Relaxed structures: CdO

The crystal structure of CdO was changed from wurtzite to Cmc21 or Pm-3m. The composition was held, and the atoms and the lattice relaxed within each structure's symmetry.

CdO (P63mc), started as wurtzite, relaxed in vdW-DF3-opt2 (Quantum ESPRESSO):
{"group": "P6_3mc", "cell": {"a": 3.654, "c": 5.738}, "sites": [["Cd", "2b", "1/3", "2/3", 0.5073], ["O", "2b", "1/3", "2/3", 0.8954]]}

CdO (Pm-3m), unstable to distortion according to a learned potential, relaxed in vdW-DF3-opt2 (Quantum ESPRESSO):
{"group": "Pm-3m", "cell": {"a": 2.91}, "sites": [["Cd", "1a", 0, 0, 0], ["O", "1b", 0.5, 0.5, 0.5]]}
